Relaxed structures: MgTi2O5

In MgTi2O5, every Ti atom was replaced by Si, Ge or Nb. Each began in the structure of MgTi2O5, and the atoms and the lattice relaxed within its symmetry.

MgTi2O5 (Cmcm), relaxed in N12 (VASP):
{"group": "Cmcm", "cell": {"a": 3.699, "b": 9.668, "c": 9.967}, "sites": [["Mg", "4c", 0, 0.1944, 0.75], ["O", "4c", 0, 0.218, 0.25], ["O", "8f", 0, 0.0461, 0.6129], ["O", "8f", 0, 0.3124, 0.5634], ["Ti", "8f", 0, 0.1331, 0.0679]]}

MgTi2O5 (Cmcm), relaxed in LDA (CP2K):
{"group": "Cmcm", "cell": {"a": 3.689, "b": 9.667, "c": 9.932}, "sites": [["Mg", "4c", 0, 0.1962, 0.75], ["O", "4c", 0, 0.2141, 0.25], ["O", "8f", 0, 0.0466, 0.6125], ["O", "8f", 0, 0.3127, 0.5609], ["Ti", "8f", 0, 0.1329, 0.0662]]}

MgSi2O5 (Cmcm), relaxed in r2SCAN (our DFT code):
{"group": "Cmcm", "cell": {"a": 3.188, "b": 9.897, "c": 9.616}, "sites": [["Mg", "4c", 0, 0.2002, 0.75], ["O", "4c", 0, 0.1751, 0.25], ["O", "8f", 0, 0.0579, 0.6052], ["O", "8f", 0, 0.332, 0.5621], ["Si", "8f", 0, 0.1075, 0.0755]]}

MgSi2O5 (Cmcm), relaxed in N12 (VASP):
{"group": "Cmcm", "cell": {"a": 3.183, "b": 9.762, "c": 9.525}, "sites": [["Mg", "4c", 0, 0.1989, 0.75], ["O", "4c", 0, 0.1781, 0.25], ["O", "8f", 0, 0.0573, 0.6054], ["O", "8f", 0, 0.3312, 0.562], ["Si", "8f", 0, 0.1093, 0.0746]]}

MgGe2O5 (Cmcm), relaxed in N12 (VASP):
{"group": "Cmcm", "cell": {"a": 3.584, "b": 9.644, "c": 9.667}, "sites": [["Ge", "8f", 0, 0.1297, 0.0644], ["Mg", "4c", 0, 0.1925, 0.75], ["O", "4c", 0, 0.2087, 0.25], ["O", "8f", 0, 0.0499, 0.6113], ["O", "8f", 0, 0.3116, 0.5563]]}

MgGe2O5 (Cmcm), relaxed in LDA (CP2K):
{"group": "Cmcm", "cell": {"a": 3.562, "b": 9.659, "c": 9.672}, "sites": [["Ge", "8f", 0, 0.1283, 0.0641], ["Mg", "4c", 0, 0.1932, 0.75], ["O", "4c", 0, 0.2055, 0.25], ["O", "8f", 0, 0.0496, 0.6108], ["O", "8f", 0, 0.3112, 0.555]]}

MgNb2O5 (Cmcm), relaxed in N12 (VASP):
{"group": "Cmcm", "cell": {"a": 3.694, "b": 10.781, "c": 9.766}, "sites": [["Mg", "4c", 0, 0.1812, 0.75], ["Nb", "8f", 0, 0.1214, 0.0924], ["O", "4c", 0, 0.2465, 0.25], ["O", "8f", 0, 0.0576, 0.6059], ["O", "8f", 0, 0.3237, 0.574]]}

MgNb2O5 (Cmcm), held on the lattice of MgTi2O5, relaxed in r2SCAN (our DFT code):
{"group": "Cmcm", "cell": {"a": 3.729, "b": 9.725, "c": 10.014}, "sites": [["Mg", "4c", 0, 0.2197, 0.75], ["Nb", "8f", 0, 0.1167, 0.0599], ["O", "4c", 0, 0.2078, 0.25], ["O", "8f", 0, 0.0665, 0.6315], ["O", "8f", 0, 0.3262, 0.5557]]}

MgNb2O5 (Cmcm), held on the lattice of MgTi2O5, relaxed in N12 (VASP):
{"group": "Cmcm", "cell": {"a": 3.699, "b": 9.668, "c": 9.967}, "sites": [["Mg", "4c", 0, 0.2159, 0.75], ["Nb", "8f", 0, 0.1179, 0.0619], ["O", "4c", 0, 0.211, 0.25], ["O", "8f", 0, 0.0647, 0.6303], ["O", "8f", 0, 0.3257, 0.5556]]}

MgNb2O5 (Cmcm), held on the lattice of MgTi2O5, relaxed in HSE06 (our DFT code):
{"group": "Cmcm", "cell": {"a": 3.716, "b": 9.702, "c": 10.003}, "sites": [["Mg", "4c", 0, 0.2196, 0.75], ["Nb", "8f", 0, 0.1163, 0.0593], ["O", "4c", 0, 0.2057, 0.25], ["O", "8f", 0, 0.0664, 0.6309], ["O", "8f", 0, 0.3264, 0.5554]]}
